Relaxed structures: Al2PAs

In Al2PAs, a fraction x of the Al atoms was replaced by Ga. Every composition used one cell of 16 atoms with 8 of these sites, and the atoms and the lattice relaxed.

Al2PAs (P-1), relaxed in PBEsol:
{"group": "P-1", "cell": {"a": 3.65, "b": 6.354, "c": 6.879, "alpha": 117.35, "beta": 105.31, "gamma": 90.13}, "sites": [["Al", "1a", 0, 0, 0], ["Al", "1e", 0.5, 0.5, 0], ["Al", "2i", 0.2523, 0.2701, 0.5047], ["As", "2i", 0.3723, 0.0387, 0.7443], ["P", "2i", 0.1226, 0.4543, 0.2452]]}

Al2PAs (P-1), relaxed in r2SCAN:
{"group": "P-1", "cell": {"a": 3.679, "b": 6.371, "c": 6.867, "alpha": 117.54, "beta": 105.52, "gamma": 90.01}, "sites": [["Al", "1a", 0, 0, 0], ["Al", "1e", 0.5, 0.5, 0], ["Al", "2i", 0.2519, 0.268, 0.5038], ["As", "2i", 0.3731, 0.0394, 0.7461], ["P", "2i", 0.1234, 0.4557, 0.2468]]}

Al2PAs (P-1), relaxed in HSE06:
{"group": "P-1", "cell": {"a": 3.671, "b": 6.352, "c": 6.859, "alpha": 62.55, "beta": 74.49, "gamma": 89.99}, "sites": [["Al", "1a", 0, 0, 0], ["Al", "1e", 0.5, 0.5, 0], ["Al", "2i", 0.2518, 0.2685, 0.4963], ["As", "2i", 0.373, 0.0392, 0.2542], ["P", "2i", 0.1232, 0.4557, 0.7534]]}

Al5Ga3P4As4 (P1), relaxed in r2SCAN:
16
Lattice="-3.6432 -1.8308 -5.5993 -6.7766 1.8308 0.0192 0.0044 7.3377 -0.007" pbc="T T T"
Al -10.397 3.68 -5.574
P -5.947 1.83 -4.437
P -6.013 5.498 -4.444
Al -7.722 0.007 -4.281
Ga -7.7 3.661 -4.287
As -2.828 0.003 -3.945
As -2.853 3.684 -3.933
Al -5.213 3.663 -2.79
Ga -5.215 7.336 -2.793
As -7.576 3.674 -1.629
As -7.589 7.325 -1.635
Al -2.689 3.665 -1.302
Al -2.704 7.339 -1.32
P -4.417 1.855 -1.153
P -4.447 5.486 -1.168
Ga -0.009 7.332 -0.011

Al5Ga3P4As4 (P1), relaxed in HSE06:
16
Lattice="-3.6383 -1.8283 -5.5822 -6.7849 1.823 0.0324 0.0064 7.3143 -0.004" pbc="T T T"
Al -10.395 3.664 -5.54
P -5.942 1.819 -4.415
P -6.015 5.48 -4.42
Al -7.726 0.003 -4.263
Ga -7.697 3.643 -4.27
As -2.823 -0.002 -3.928
As -2.848 3.67 -3.913
Al -5.215 3.649 -2.776
Ga -5.218 7.312 -2.771
As -7.582 3.662 -1.616
As -7.595 7.298 -1.616
Al -2.692 3.652 -1.287
Al -2.705 7.315 -1.303
P -4.449 5.466 -1.159
P -4.419 1.847 -1.145
Ga -0.007 7.309 -0.01

Al3Ga5P4As4 (P-1), unstable to distortion according to a learned potential, relaxed in r2SCAN:
{"group": "P-1", "cell": {"a": 6.937, "b": 7.223, "c": 7.311, "alpha": 106.03, "beta": 104.34, "gamma": 116.31}, "sites": [["Al", "1h", 0.5, 0.5, 0.5], ["Al", "2i", 0.2284, 0.7224, 0.9914], ["As", "2i", 0.2895, 0.0489, 0.3315], ["As", "2i", 0.3029, 0.0429, 0.8374], ["Ga", "1a", 0, 0, 0], ["Ga", "1b", 0, 0, 0.5], ["Ga", "1e", 0.5, 0.5, 0], ["Ga", "2i", 0.2271, 0.7241, 0.4941], ["P", "2i", 0.2093, 0.4688, 0.1719], ["P", "2i", 0.214, 0.4638, 0.6702]]}

Al3Ga5P4As4 (P-1), unstable to distortion according to a learned potential, relaxed in HSE06 (doubtful: this method may have relaxed the cell to another structure than the given one):
{"group": "P-1", "cell": {"a": 7.202, "b": 7.341, "c": 7.359, "alpha": 116.66, "beta": 100.38, "gamma": 110.33}, "sites": [["Al", "1c", 0, 0.5, 0], ["Al", "2i", 0.4945, 0.7217, 0.7054], ["As", "2i", 0.1892, 0.9401, 0.2527], ["As", "2i", 0.2773, 0.9393, 0.7859], ["Ga", "1a", 0, 0, 0], ["Ga", "1b", 0, 0, 0.5], ["Ga", "1g", 0, 0.5, 0.5], ["Ga", "2i", 0.4831, 0.2993, 0.8026], ["P", "2i", 0.2567, 0.4841, 0.8055], ["P", "2i", 0.2843, 0.4853, 0.3038]]}

Ga2PAs (P-1), relaxed in PBEsol:
{"group": "P-1", "cell": {"a": 3.622, "b": 6.315, "c": 7.185, "alpha": 115.93, "beta": 104.5, "gamma": 90.34}, "sites": [["As", "2i", 0.3725, 0.0381, 0.7454], ["Ga", "1a", 0, 0, 0], ["Ga", "1e", 0.5, 0.5, 0], ["Ga", "2i", 0.2565, 0.2783, 0.5135], ["P", "2i", 0.1225, 0.4528, 0.247]]}
